Relaxed structures: Cd8S6SeTe

A uniaxial stress strained Cd8S6SeTe along [0001]. Positive strain is tensile. Indices refer to the conventional cell of the ordered crystal (R3m). The atoms and the rest of the lattice relaxed, so that the only stress is the imposed one.

Cd8S6SeTe (R3m), relaxed in r2SCAN50:
{"group": "R3m", "cell": {"a": 4.208, "c": 82.68}, "sites": [["Cd", "3a", 0, 0, 0.1268], ["Cd", "3a", 0, 0, 0.2474], ["Cd", "3a", 0, 0, 0.3797], ["Cd", "3a", 0, 0, 0.5004], ["Cd", "3a", 0, 0, 0.6209], ["Cd", "3a", 0, 0, 0.7533], ["Cd", "3a", 0, 0, 0.8739], ["Cd", "3a", 0, 0, 0.9974], ["S", "3a", 0, 0, 0.0962], ["S", "3a", 0, 0, 0.2168], ["S", "3a", 0, 0, 0.4697], ["S", "3a", 0, 0, 0.5903], ["S", "3a", 0, 0, 0.7227], ["S", "3a", 0, 0, 0.8432], ["Se", "3a", 0, 0, 0.9657], ["Te", "3a", 0, 0, 0.3457]]}

Cd8S6SeTe (R3m), -2% uniaxial strain along [0001], relaxed in r2SCAN:
{"group": "R3m", "cell": {"a": 4.262, "c": 81.484}, "sites": [["Cd", "3a", 0, 0, 0.0025], ["Cd", "3a", 0, 0, 0.1259], ["Cd", "3a", 0, 0, 0.2462], ["Cd", "3a", 0, 0, 0.3791], ["Cd", "3a", 0, 0, 0.4994], ["Cd", "3a", 0, 0, 0.6198], ["Cd", "3a", 0, 0, 0.7525], ["Cd", "3a", 0, 0, 0.8728], ["S", "3a", 0, 0, 0.1571], ["S", "3a", 0, 0, 0.2774], ["S", "3a", 0, 0, 0.4102], ["S", "3a", 0, 0, 0.5305], ["S", "3a", 0, 0, 0.7837], ["S", "3a", 0, 0, 0.9039], ["Se", "3a", 0, 0, 0.0346], ["Te", "3a", 0, 0, 0.6543]]}

Cd8S6SeTe (R3m), -2% uniaxial strain along [0001], relaxed in PBEsol:
{"group": "R3m", "cell": {"a": 4.22, "c": 80.854}, "sites": [["Cd", "3a", 0, 0, 0.1272], ["Cd", "3a", 0, 0, 0.2474], ["Cd", "3a", 0, 0, 0.3803], ["Cd", "3a", 0, 0, 0.5006], ["Cd", "3a", 0, 0, 0.6208], ["Cd", "3a", 0, 0, 0.7538], ["Cd", "3a", 0, 0, 0.874], ["Cd", "3a", 0, 0, 0.9974], ["S", "3a", 0, 0, 0.0961], ["S", "3a", 0, 0, 0.2163], ["S", "3a", 0, 0, 0.4695], ["S", "3a", 0, 0, 0.5898], ["S", "3a", 0, 0, 0.7227], ["S", "3a", 0, 0, 0.8429], ["Se", "3a", 0, 0, 0.9654], ["Te", "3a", 0, 0, 0.3458]]}

Cd8S6SeTe (R3m), -2% uniaxial strain along [0001], relaxed in r2SCAN50:
{"group": "R3m", "cell": {"a": 4.233, "c": 81.037}, "sites": [["Cd", "3a", 0, 0, 0.1271], ["Cd", "3a", 0, 0, 0.2476], ["Cd", "3a", 0, 0, 0.38], ["Cd", "3a", 0, 0, 0.5006], ["Cd", "3a", 0, 0, 0.621], ["Cd", "3a", 0, 0, 0.7536], ["Cd", "3a", 0, 0, 0.8741], ["Cd", "3a", 0, 0, 0.9975], ["S", "3a", 0, 0, 0.096], ["S", "3a", 0, 0, 0.2165], ["S", "3a", 0, 0, 0.4695], ["S", "3a", 0, 0, 0.5899], ["S", "3a", 0, 0, 0.7225], ["S", "3a", 0, 0, 0.843], ["Se", "3a", 0, 0, 0.9654], ["Te", "3a", 0, 0, 0.3456]]}

Cd8S6SeTe (R3m), -2% uniaxial strain along [0001], relaxed in HSE06:
{"group": "R3m", "cell": {"a": 4.265, "c": 81.658}, "sites": [["Cd", "3a", 0, 0, 0.0024], ["Cd", "3a", 0, 0, 0.1259], ["Cd", "3a", 0, 0, 0.2464], ["Cd", "3a", 0, 0, 0.379], ["Cd", "3a", 0, 0, 0.4994], ["Cd", "3a", 0, 0, 0.62], ["Cd", "3a", 0, 0, 0.7525], ["Cd", "3a", 0, 0, 0.8729], ["S", "3a", 0, 0, 0.157], ["S", "3a", 0, 0, 0.2775], ["S", "3a", 0, 0, 0.4101], ["S", "3a", 0, 0, 0.5305], ["S", "3a", 0, 0, 0.7836], ["S", "3a", 0, 0, 0.904], ["Se", "3a", 0, 0, 0.0346], ["Te", "3a", 0, 0, 0.6544]]}

Cd8S6SeTe (R3m), -1% uniaxial strain along [0001], relaxed in r2SCAN:
{"group": "R3m", "cell": {"a": 4.249, "c": 82.315}, "sites": [["Cd", "3a", 0, 0, 0.1271], ["Cd", "3a", 0, 0, 0.2474], ["Cd", "3a", 0, 0, 0.38], ["Cd", "3a", 0, 0, 0.5005], ["Cd", "3a", 0, 0, 0.6208], ["Cd", "3a", 0, 0, 0.7536], ["Cd", "3a", 0, 0, 0.874], ["Cd", "3a", 0, 0, 0.9974], ["S", "3a", 0, 0, 0.0962], ["S", "3a", 0, 0, 0.2165], ["S", "3a", 0, 0, 0.4696], ["S", "3a", 0, 0, 0.59], ["S", "3a", 0, 0, 0.7227], ["S", "3a", 0, 0, 0.8431], ["Se", "3a", 0, 0, 0.9655], ["Te", "3a", 0, 0, 0.3458]]}

Cd8S6SeTe (R3m), -1% uniaxial strain along [0001], relaxed in PBEsol:
{"group": "R3m", "cell": {"a": 4.207, "c": 81.679}, "sites": [["Cd", "3a", 0, 0, 0.1271], ["Cd", "3a", 0, 0, 0.2473], ["Cd", "3a", 0, 0, 0.3801], ["Cd", "3a", 0, 0, 0.5005], ["Cd", "3a", 0, 0, 0.6207], ["Cd", "3a", 0, 0, 0.7537], ["Cd", "3a", 0, 0, 0.8739], ["Cd", "3a", 0, 0, 0.9973], ["S", "3a", 0, 0, 0.0962], ["S", "3a", 0, 0, 0.2165], ["S", "3a", 0, 0, 0.4696], ["S", "3a", 0, 0, 0.59], ["S", "3a", 0, 0, 0.7227], ["S", "3a", 0, 0, 0.843], ["Se", "3a", 0, 0, 0.9656], ["Te", "3a", 0, 0, 0.3459]]}

Cd8S6SeTe (R3m), -1% uniaxial strain along [0001], relaxed in r2SCAN50:
{"group": "R3m", "cell": {"a": 4.22, "c": 81.864}, "sites": [["Cd", "3a", 0, 0, 0.0026], ["Cd", "3a", 0, 0, 0.126], ["Cd", "3a", 0, 0, 0.2465], ["Cd", "3a", 0, 0, 0.3791], ["Cd", "3a", 0, 0, 0.4995], ["Cd", "3a", 0, 0, 0.6202], ["Cd", "3a", 0, 0, 0.7525], ["Cd", "3a", 0, 0, 0.873], ["S", "3a", 0, 0, 0.1569], ["S", "3a", 0, 0, 0.2774], ["S", "3a", 0, 0, 0.4099], ["S", "3a", 0, 0, 0.5304], ["S", "3a", 0, 0, 0.7834], ["S", "3a", 0, 0, 0.9039], ["Se", "3a", 0, 0, 0.0344], ["Te", "3a", 0, 0, 0.6543]]}

Cd8S6SeTe (R3m), -1% uniaxial strain along [0001], relaxed in HSE06:
{"group": "R3m", "cell": {"a": 4.252, "c": 82.491}, "sites": [["Cd", "3a", 0, 0, 0.0025], ["Cd", "3a", 0, 0, 0.126], ["Cd", "3a", 0, 0, 0.2465], ["Cd", "3a", 0, 0, 0.3791], ["Cd", "3a", 0, 0, 0.4995], ["Cd", "3a", 0, 0, 0.6201], ["Cd", "3a", 0, 0, 0.7526], ["Cd", "3a", 0, 0, 0.873], ["S", "3a", 0, 0, 0.1569], ["S", "3a", 0, 0, 0.2774], ["S", "3a", 0, 0, 0.4099], ["S", "3a", 0, 0, 0.5304], ["S", "3a", 0, 0, 0.7834], ["S", "3a", 0, 0, 0.9039], ["Se", "3a", 0, 0, 0.0344], ["Te", "3a", 0, 0, 0.6543]]}

Cd8S6SeTe (R3m), +1% uniaxial strain along [0001], relaxed in r2SCAN:
{"group": "R3m", "cell": {"a": 4.223, "c": 83.978}, "sites": [["Cd", "3a", 0, 0, 0.1268], ["Cd", "3a", 0, 0, 0.2472], ["Cd", "3a", 0, 0, 0.3796], ["Cd", "3a", 0, 0, 0.5003], ["Cd", "3a", 0, 0, 0.6207], ["Cd", "3a", 0, 0, 0.7533], ["Cd", "3a", 0, 0, 0.8737], ["Cd", "3a", 0, 0, 0.9972], ["S", "3a", 0, 0, 0.0963], ["S", "3a", 0, 0, 0.2168], ["S", "3a", 0, 0, 0.4698], ["S", "3a", 0, 0, 0.5903], ["S", "3a", 0, 0, 0.7228], ["S", "3a", 0, 0, 0.8433], ["Se", "3a", 0, 0, 0.9658], ["Te", "3a", 0, 0, 0.3459]]}

Cd8S6SeTe (R3m), +1% uniaxial strain along [0001], relaxed in PBEsol:
{"group": "R3m", "cell": {"a": 4.18, "c": 83.329}, "sites": [["Cd", "3a", 0, 0, 0.1268], ["Cd", "3a", 0, 0, 0.2471], ["Cd", "3a", 0, 0, 0.3798], ["Cd", "3a", 0, 0, 0.5002], ["Cd", "3a", 0, 0, 0.6205], ["Cd", "3a", 0, 0, 0.7534], ["Cd", "3a", 0, 0, 0.8737], ["Cd", "3a", 0, 0, 0.9971], ["S", "3a", 0, 0, 0.0964], ["S", "3a", 0, 0, 0.2168], ["S", "3a", 0, 0, 0.4698], ["S", "3a", 0, 0, 0.5903], ["S", "3a", 0, 0, 0.7229], ["S", "3a", 0, 0, 0.8433], ["Se", "3a", 0, 0, 0.9659], ["Te", "3a", 0, 0, 0.346]]}

Cd8S6SeTe (R3m), +1% uniaxial strain along [0001], relaxed in r2SCAN50:
{"group": "R3m", "cell": {"a": 4.195, "c": 83.518}, "sites": [["Cd", "3a", 0, 0, 0.1267], ["Cd", "3a", 0, 0, 0.2473], ["Cd", "3a", 0, 0, 0.3795], ["Cd", "3a", 0, 0, 0.5002], ["Cd", "3a", 0, 0, 0.6208], ["Cd", "3a", 0, 0, 0.7532], ["Cd", "3a", 0, 0, 0.8738], ["Cd", "3a", 0, 0, 0.9973], ["S", "3a", 0, 0, 0.0963], ["S", "3a", 0, 0, 0.2169], ["S", "3a", 0, 0, 0.4698], ["S", "3a", 0, 0, 0.5904], ["S", "3a", 0, 0, 0.7227], ["S", "3a", 0, 0, 0.8434], ["Se", "3a", 0, 0, 0.9659], ["Te", "3a", 0, 0, 0.3458]]}

Cd8S6SeTe (R3m), +1% uniaxial strain along [0001], relaxed in HSE06:
{"group": "R3m", "cell": {"a": 4.227, "c": 84.157}, "sites": [["Cd", "3a", 0, 0, 0.0027], ["Cd", "3a", 0, 0, 0.1262], ["Cd", "3a", 0, 0, 0.2468], ["Cd", "3a", 0, 0, 0.3793], ["Cd", "3a", 0, 0, 0.4998], ["Cd", "3a", 0, 0, 0.6204], ["Cd", "3a", 0, 0, 0.7527], ["Cd", "3a", 0, 0, 0.8733], ["S", "3a", 0, 0, 0.1567], ["S", "3a", 0, 0, 0.2772], ["S", "3a", 0, 0, 0.4096], ["S", "3a", 0, 0, 0.5302], ["S", "3a", 0, 0, 0.7831], ["S", "3a", 0, 0, 0.9037], ["Se", "3a", 0, 0, 0.0341], ["Te", "3a", 0, 0, 0.6542]]}

Cd8S6SeTe (R3m), +2% uniaxial strain along [0001], relaxed in r2SCAN:
{"group": "R3m", "cell": {"a": 4.21, "c": 84.81}, "sites": [["Cd", "3a", 0, 0, 0.1267], ["Cd", "3a", 0, 0, 0.2471], ["Cd", "3a", 0, 0, 0.3795], ["Cd", "3a", 0, 0, 0.5001], ["Cd", "3a", 0, 0, 0.6206], ["Cd", "3a", 0, 0, 0.7531], ["Cd", "3a", 0, 0, 0.8736], ["Cd", "3a", 0, 0, 0.9972], ["S", "3a", 0, 0, 0.0964], ["S", "3a", 0, 0, 0.2169], ["S", "3a", 0, 0, 0.4699], ["S", "3a", 0, 0, 0.5905], ["S", "3a", 0, 0, 0.7229], ["S", "3a", 0, 0, 0.8434], ["Se", "3a", 0, 0, 0.966], ["Te", "3a", 0, 0, 0.346]]}

Cd8S6SeTe (R3m), +2% uniaxial strain along [0001], relaxed in PBEsol:
{"group": "R3m", "cell": {"a": 4.168, "c": 84.154}, "sites": [["Cd", "3a", 0, 0, 0.003], ["Cd", "3a", 0, 0, 0.1264], ["Cd", "3a", 0, 0, 0.2468], ["Cd", "3a", 0, 0, 0.3796], ["Cd", "3a", 0, 0, 0.4999], ["Cd", "3a", 0, 0, 0.6203], ["Cd", "3a", 0, 0, 0.7529], ["Cd", "3a", 0, 0, 0.8733], ["S", "3a", 0, 0, 0.1566], ["S", "3a", 0, 0, 0.277], ["S", "3a", 0, 0, 0.4096], ["S", "3a", 0, 0, 0.5301], ["S", "3a", 0, 0, 0.7831], ["S", "3a", 0, 0, 0.9035], ["Se", "3a", 0, 0, 0.034], ["Te", "3a", 0, 0, 0.6539]]}

Cd8S6SeTe (R3m), +2% uniaxial strain along [0001], relaxed in r2SCAN50:
{"group": "R3m", "cell": {"a": 4.182, "c": 84.345}, "sites": [["Cd", "3a", 0, 0, 0.1266], ["Cd", "3a", 0, 0, 0.2472], ["Cd", "3a", 0, 0, 0.3794], ["Cd", "3a", 0, 0, 0.5001], ["Cd", "3a", 0, 0, 0.6207], ["Cd", "3a", 0, 0, 0.753], ["Cd", "3a", 0, 0, 0.8737], ["Cd", "3a", 0, 0, 0.9972], ["S", "3a", 0, 0, 0.0964], ["S", "3a", 0, 0, 0.217], ["S", "3a", 0, 0, 0.4699], ["S", "3a", 0, 0, 0.5906], ["S", "3a", 0, 0, 0.7228], ["S", "3a", 0, 0, 0.8435], ["Se", "3a", 0, 0, 0.966], ["Te", "3a", 0, 0, 0.3459]]}

Cd8S6SeTe (R3m), +2% uniaxial strain along [0001], relaxed in HSE06:
{"group": "R3m", "cell": {"a": 4.215, "c": 84.99}, "sites": [["Cd", "3a", 0, 0, 0.0028], ["Cd", "3a", 0, 0, 0.1263], ["Cd", "3a", 0, 0, 0.2469], ["Cd", "3a", 0, 0, 0.3793], ["Cd", "3a", 0, 0, 0.4999], ["Cd", "3a", 0, 0, 0.6206], ["Cd", "3a", 0, 0, 0.7528], ["Cd", "3a", 0, 0, 0.8734], ["S", "3a", 0, 0, 0.1565], ["S", "3a", 0, 0, 0.2772], ["S", "3a", 0, 0, 0.4095], ["S", "3a", 0, 0, 0.5301], ["S", "3a", 0, 0, 0.783], ["S", "3a", 0, 0, 0.9036], ["Se", "3a", 0, 0, 0.034], ["Te", "3a", 0, 0, 0.6541]]}

Cd8S6SeTe (R3m), +2% uniaxial strain along [0001], other dimensions held, relaxed in r2SCAN:
{"group": "R3m", "cell": {"a": 4.236, "c": 84.81}, "sites": [["Cd", "3a", 0, 0, 0.1267], ["Cd", "3a", 0, 0, 0.2472], ["Cd", "3a", 0, 0, 0.3796], ["Cd", "3a", 0, 0, 0.5002], ["Cd", "3a", 0, 0, 0.6207], ["Cd", "3a", 0, 0, 0.7532], ["Cd", "3a", 0, 0, 0.8737], ["Cd", "3a", 0, 0, 0.9972], ["S", "3a", 0, 0, 0.0964], ["S", "3a", 0, 0, 0.2169], ["S", "3a", 0, 0, 0.4699], ["S", "3a", 0, 0, 0.5904], ["S", "3a", 0, 0, 0.7229], ["S", "3a", 0, 0, 0.8434], ["Se", "3a", 0, 0, 0.9659], ["Te", "3a", 0, 0, 0.3459]]}

Cd8S6SeTe (R3m), +2% uniaxial strain along [0001], other dimensions held, relaxed in PBEsol:
{"group": "R3m", "cell": {"a": 4.193, "c": 84.154}, "sites": [["Cd", "3a", 0, 0, 0.1267], ["Cd", "3a", 0, 0, 0.2471], ["Cd", "3a", 0, 0, 0.3797], ["Cd", "3a", 0, 0, 0.5002], ["Cd", "3a", 0, 0, 0.6205], ["Cd", "3a", 0, 0, 0.7533], ["Cd", "3a", 0, 0, 0.8736], ["Cd", "3a", 0, 0, 0.9971], ["S", "3a", 0, 0, 0.0964], ["S", "3a", 0, 0, 0.2169], ["S", "3a", 0, 0, 0.4699], ["S", "3a", 0, 0, 0.5904], ["S", "3a", 0, 0, 0.7229], ["S", "3a", 0, 0, 0.8434], ["Se", "3a", 0, 0, 0.9659], ["Te", "3a", 0, 0, 0.346]]}

Cd8S6SeTe (R3m), +2% uniaxial strain along [0001], other dimensions held, relaxed in r2SCAN50:
{"group": "R3m", "cell": {"a": 4.207, "c": 84.345}, "sites": [["Cd", "3a", 0, 0, 0.1266], ["Cd", "3a", 0, 0, 0.2473], ["Cd", "3a", 0, 0, 0.3794], ["Cd", "3a", 0, 0, 0.5002], ["Cd", "3a", 0, 0, 0.6208], ["Cd", "3a", 0, 0, 0.7531], ["Cd", "3a", 0, 0, 0.8737], ["Cd", "3a", 0, 0, 0.9973], ["S", "3a", 0, 0, 0.0963], ["S", "3a", 0, 0, 0.217], ["S", "3a", 0, 0, 0.4699], ["S", "3a", 0, 0, 0.5905], ["S", "3a", 0, 0, 0.7228], ["S", "3a", 0, 0, 0.8434], ["Se", "3a", 0, 0, 0.9659], ["Te", "3a", 0, 0, 0.3458]]}

Cd8S6SeTe (R3m), +2% uniaxial strain along [0001], other dimensions held, relaxed in HSE06:
{"group": "R3m", "cell": {"a": 4.24, "c": 84.99}, "sites": [["Cd", "3a", 0, 0, 0.1266], ["Cd", "3a", 0, 0, 0.2473], ["Cd", "3a", 0, 0, 0.3795], ["Cd", "3a", 0, 0, 0.5002], ["Cd", "3a", 0, 0, 0.6207], ["Cd", "3a", 0, 0, 0.7531], ["Cd", "3a", 0, 0, 0.8737], ["Cd", "3a", 0, 0, 0.9973], ["S", "3a", 0, 0, 0.0963], ["S", "3a", 0, 0, 0.2169], ["S", "3a", 0, 0, 0.4699], ["S", "3a", 0, 0, 0.5905], ["S", "3a", 0, 0, 0.7228], ["S", "3a", 0, 0, 0.8434], ["Se", "3a", 0, 0, 0.9659], ["Te", "3a", 0, 0, 0.3458]]}
